Relaxed structures: Hf2InC

One point defect at a time was put into Hf2InC: C vacancy; In vacancy; C interstitial. The perfect cell has 32 atoms. Its lattice was held, and the atoms relaxed.

A neutral C vacancy in Hf2InC (P63/mmc), 32-atom cell, relaxed in r2SCAN (VASP):
{"group": "P-3m1", "cell": {"a": 6.62, "c": 14.779}, "sites": [["C", "1a", 0, 0, 0], ["C", "3e", 0, 0.5, 0], ["C", "3f", 0, 0.5, 0.5], ["Hf", "2d", "1/3", "2/3", 0.5827], ["Hf", "2d", "1/3", "2/3", 0.9178], ["Hf", "6i", 0.1666, 0.3332, 0.0822], ["Hf", "6i", 0.1726, 0.3452, 0.4161], ["In", "2d", "1/3", "2/3", 0.2488], ["In", "6i", 0.1664, 0.3327, 0.7502]]}

A neutral C vacancy in Hf2InC (P63/mmc), 32-atom cell, relaxed in LDA (GPAW):
{"group": "P-3m1", "cell": {"a": 6.528, "c": 14.543}, "sites": [["C", "1a", 0, 0, 0], ["C", "3e", 0, 0.5, 0], ["C", "3f", 0, 0.5, 0.5], ["Hf", "2d", "1/3", "2/3", 0.5835], ["Hf", "2d", "1/3", "2/3", 0.9169], ["Hf", "6i", 0.1666, 0.3332, 0.0829], ["Hf", "6i", 0.1719, 0.3439, 0.4157], ["In", "2d", "1/3", "2/3", 0.2493], ["In", "6i", 0.1661, 0.3322, 0.75]]}

A neutral In vacancy in Hf2InC (P63/mmc), 32-atom cell, relaxed in LDA (GPAW):
{"group": "P-6m2", "cell": {"a": 6.528, "c": 14.543}, "sites": [["C", "2i", "2/3", "1/3", 0.2482], ["C", "6n", 0.1666, 0.3332, 0.2485], ["Hf", "2g", 0, 0, 0.3315], ["Hf", "2h", "1/3", "2/3", 0.1657], ["Hf", "6n", 0.0008, 0.5004, 0.3317], ["Hf", "6n", 0.3357, 0.1679, 0.1657], ["In", "1d", "1/3", "2/3", 0.5], ["In", "3j", 0.0031, 0.5015, 0], ["In", "3k", 0.3333, 0.1666, 0.5]]}

A neutral C interstitial in Hf2InC (P63/mmc), 32-atom cell, relaxed in r2SCAN (VASP):
{"group": "P3m1", "cell": {"a": 6.62, "c": 14.779}, "sites": [["C", "1b", "1/3", "2/3", 0.3327], ["C", "1b", "1/3", "2/3", 0.5141], ["C", "1b", "1/3", "2/3", 0.9982], ["C", "3d", 0.3303, 0.1652, 0.5023], ["C", "3d", 0.3328, 0.1664, 0.9989], ["Hf", "1a", 0, 0, 0.0813], ["Hf", "1a", 0, 0, 0.4191], ["Hf", "1c", "2/3", "1/3", 0.5813], ["Hf", "1c", "2/3", "1/3", 0.9169], ["Hf", "3d", 0.0084, 0.5042, 0.4167], ["Hf", "3d", 0.1662, 0.3325, 0.5853], ["Hf", "3d", 0.1665, 0.333, 0.9165], ["Hf", "3d", 0.5003, 0.0006, 0.08], ["In", "1a", 0, 0, 0.7515], ["In", "1c", "2/3", "1/3", 0.2492], ["In", "3d", 0.1636, 0.3272, 0.2461], ["In", "3d", 0.5019, 0.0039, 0.7507]]}

A neutral C interstitial in Hf2InC (P63/mmc), 32-atom cell, relaxed in LDA (GPAW):
{"group": "P3m1", "cell": {"a": 6.528, "c": 14.543}, "sites": [["C", "1a", 0, 0, 0.3307], ["C", "1a", 0, 0, 0.5127], ["C", "1a", 0, 0, 0.9985], ["C", "3d", 0.5003, 0.0006, 0.9989], ["C", "3d", 0.5015, 0.0029, 0.502], ["Hf", "1b", "1/3", "2/3", 0.5826], ["Hf", "1b", "1/3", "2/3", 0.9163], ["Hf", "1c", "2/3", "1/3", 0.0827], ["Hf", "1c", "2/3", "1/3", 0.4183], ["Hf", "3d", 0.1633, 0.3267, 0.4165], ["Hf", "3d", 0.1671, 0.3341, 0.081], ["Hf", "3d", 0.3337, 0.1669, 0.9161], ["Hf", "3d", 0.3344, 0.1672, 0.586], ["In", "1b", "1/3", "2/3", 0.2497], ["In", "1c", "2/3", "1/3", 0.7516], ["In", "3d", 0.1684, 0.3368, 0.7507], ["In", "3d", 0.34, 0.17, 0.2457]]}
